Relaxed structures: MgCdS2

Hydrostatic pressure was applied to MgCdS2. The atoms and the lattice relaxed at each pressure.

MgCdS2 (P4/mmm), relaxed in HSE06 (our DFT code):
{"group": "P4/mmm", "cell": {"a": 3.778, "c": 5.348}, "sites": [["Cd", "1d", 0.5, 0.5, 0.5], ["Mg", "1a", 0, 0, 0], ["S", "1b", 0, 0, 0.5], ["S", "1c", 0.5, 0.5, 0]]}

MgCdS2 (P4/mmm), relaxed in BLYP (VASP):
{"group": "P4/mmm", "cell": {"a": 3.871, "c": 5.477}, "sites": [["Cd", "1d", 0.5, 0.5, 0.5], ["Mg", "1a", 0, 0, 0], ["S", "1b", 0, 0, 0.5], ["S", "1c", 0.5, 0.5, 0]]}

MgCdS2 (P4/mmm), relaxed in SCAN (VASP):
{"group": "P4/mmm", "cell": {"a": 3.778, "c": 5.337}, "sites": [["Cd", "1d", 0.5, 0.5, 0.5], ["Mg", "1a", 0, 0, 0], ["S", "1b", 0, 0, 0.5], ["S", "1c", 0.5, 0.5, 0]]}

MgCdS2 (P4/mmm), relaxed in r2SCAN0 (our DFT code):
{"group": "P4/mmm", "cell": {"a": 3.769, "c": 5.338}, "sites": [["Cd", "1d", 0.5, 0.5, 0.5], ["Mg", "1a", 0, 0, 0], ["S", "1b", 0, 0, 0.5], ["S", "1c", 0.5, 0.5, 0]]}

MgCdS2 (P4/mmm), at 3 GPa, relaxed in HSE06 (our DFT code):
{"group": "P4/mmm", "cell": {"a": 3.735, "c": 5.287}, "sites": [["Cd", "1d", 0.5, 0.5, 0.5], ["Mg", "1a", 0, 0, 0], ["S", "1b", 0, 0, 0.5], ["S", "1c", 0.5, 0.5, 0]]}

MgCdS2 (P4/mmm), at 3 GPa, relaxed in PBEsol (our DFT code):
{"group": "P4/mmm", "cell": {"a": 3.711, "c": 5.253}, "sites": [["Cd", "1d", 0.5, 0.5, 0.5], ["Mg", "1a", 0, 0, 0], ["S", "1b", 0, 0, 0.5], ["S", "1c", 0.5, 0.5, 0]]}

MgCdS2 (P4/mmm), at 3 GPa, relaxed in r2SCAN (our DFT code):
{"group": "P4/mmm", "cell": {"a": 3.739, "c": 5.293}, "sites": [["Cd", "1d", 0.5, 0.5, 0.5], ["Mg", "1a", 0, 0, 0], ["S", "1b", 0, 0, 0.5], ["S", "1c", 0.5, 0.5, 0]]}

MgCdS2 (P4/mmm), at 3 GPa, relaxed in BLYP (VASP):
{"group": "P4/mmm", "cell": {"a": 3.817, "c": 5.4}, "sites": [["Cd", "1d", 0.5, 0.5, 0.5], ["Mg", "1a", 0, 0, 0], ["S", "1b", 0, 0, 0.5], ["S", "1c", 0.5, 0.5, 0]]}

MgCdS2 (P4/mmm), at 3 GPa, relaxed in SCAN (VASP):
{"group": "P4/mmm", "cell": {"a": 3.734, "c": 5.276}, "sites": [["Cd", "1d", 0.5, 0.5, 0.5], ["Mg", "1a", 0, 0, 0], ["S", "1b", 0, 0, 0.5], ["S", "1c", 0.5, 0.5, 0]]}

MgCdS2 (P4/mmm), at 3 GPa, relaxed in r2SCAN0 (our DFT code):
{"group": "P4/mmm", "cell": {"a": 3.728, "c": 5.28}, "sites": [["Cd", "1d", 0.5, 0.5, 0.5], ["Mg", "1a", 0, 0, 0], ["S", "1b", 0, 0, 0.5], ["S", "1c", 0.5, 0.5, 0]]}

MgCdS2 (P4/mmm), at 6 GPa, relaxed in HSE06 (our DFT code):
{"group": "P4/mmm", "cell": {"a": 3.698, "c": 5.234}, "sites": [["Cd", "1d", 0.5, 0.5, 0.5], ["Mg", "1a", 0, 0, 0], ["S", "1b", 0, 0, 0.5], ["S", "1c", 0.5, 0.5, 0]]}

MgCdS2 (P4/mmm), at 6 GPa, relaxed in PBEsol (our DFT code):
{"group": "P4/mmm", "cell": {"a": 3.675, "c": 5.2}, "sites": [["Cd", "1d", 0.5, 0.5, 0.5], ["Mg", "1a", 0, 0, 0], ["S", "1b", 0, 0, 0.5], ["S", "1c", 0.5, 0.5, 0]]}

MgCdS2 (P4/mmm), at 6 GPa, relaxed in r2SCAN (our DFT code):
{"group": "P4/mmm", "cell": {"a": 3.702, "c": 5.241}, "sites": [["Cd", "1d", 0.5, 0.5, 0.5], ["Mg", "1a", 0, 0, 0], ["S", "1b", 0, 0, 0.5], ["S", "1c", 0.5, 0.5, 0]]}

MgCdS2 (P4/mmm), at 6 GPa, relaxed in BLYP (VASP):
{"group": "P4/mmm", "cell": {"a": 3.773, "c": 5.337}, "sites": [["Cd", "1d", 0.5, 0.5, 0.5], ["Mg", "1a", 0, 0, 0], ["S", "1b", 0, 0, 0.5], ["S", "1c", 0.5, 0.5, 0]]}

MgCdS2 (P4/mmm), at 6 GPa, relaxed in SCAN (VASP):
{"group": "P4/mmm", "cell": {"a": 3.697, "c": 5.228}, "sites": [["Cd", "1d", 0.5, 0.5, 0.5], ["Mg", "1a", 0, 0, 0], ["S", "1b", 0, 0, 0.5], ["S", "1c", 0.5, 0.5, 0]]}

MgCdS2 (P4/mmm), at 6 GPa, relaxed in r2SCAN0 (our DFT code):
{"group": "P4/mmm", "cell": {"a": 3.692, "c": 5.229}, "sites": [["Cd", "1d", 0.5, 0.5, 0.5], ["Mg", "1a", 0, 0, 0], ["S", "1b", 0, 0, 0.5], ["S", "1c", 0.5, 0.5, 0]]}

MgCdS2 (P4/mmm), at 12 GPa, relaxed in HSE06 (our DFT code):
{"group": "P4/mmm", "cell": {"a": 3.636, "c": 5.146}, "sites": [["Cd", "1d", 0.5, 0.5, 0.5], ["Mg", "1a", 0, 0, 0], ["S", "1b", 0, 0, 0.5], ["S", "1c", 0.5, 0.5, 0]]}

MgCdS2 (P4/mmm), at 12 GPa, relaxed in PBEsol (our DFT code):
{"group": "P4/mmm", "cell": {"a": 3.613, "c": 5.114}, "sites": [["Cd", "1d", 0.5, 0.5, 0.5], ["Mg", "1a", 0, 0, 0], ["S", "1b", 0, 0, 0.5], ["S", "1c", 0.5, 0.5, 0]]}

MgCdS2 (P4/mmm), at 12 GPa, relaxed in r2SCAN (our DFT code):
{"group": "P4/mmm", "cell": {"a": 3.64, "c": 5.153}, "sites": [["Cd", "1d", 0.5, 0.5, 0.5], ["Mg", "1a", 0, 0, 0], ["S", "1b", 0, 0, 0.5], ["S", "1c", 0.5, 0.5, 0]]}

MgCdS2 (P4/mmm), at 12 GPa, relaxed in BLYP (VASP):
{"group": "P4/mmm", "cell": {"a": 3.7, "c": 5.235}, "sites": [["Cd", "1d", 0.5, 0.5, 0.5], ["Mg", "1a", 0, 0, 0], ["S", "1b", 0, 0, 0.5], ["S", "1c", 0.5, 0.5, 0]]}

MgCdS2 (P4/mmm), at 12 GPa, relaxed in SCAN (VASP):
{"group": "P4/mmm", "cell": {"a": 3.634, "c": 5.149}, "sites": [["Cd", "1d", 0.5, 0.5, 0.5], ["Mg", "1a", 0, 0, 0], ["S", "1b", 0, 0, 0.5], ["S", "1c", 0.5, 0.5, 0]]}

MgCdS2 (P4/mmm), at 12 GPa, relaxed in r2SCAN0 (our DFT code):
{"group": "P4/mmm", "cell": {"a": 3.633, "c": 5.143}, "sites": [["Cd", "1d", 0.5, 0.5, 0.5], ["Mg", "1a", 0, 0, 0], ["S", "1b", 0, 0, 0.5], ["S", "1c", 0.5, 0.5, 0]]}
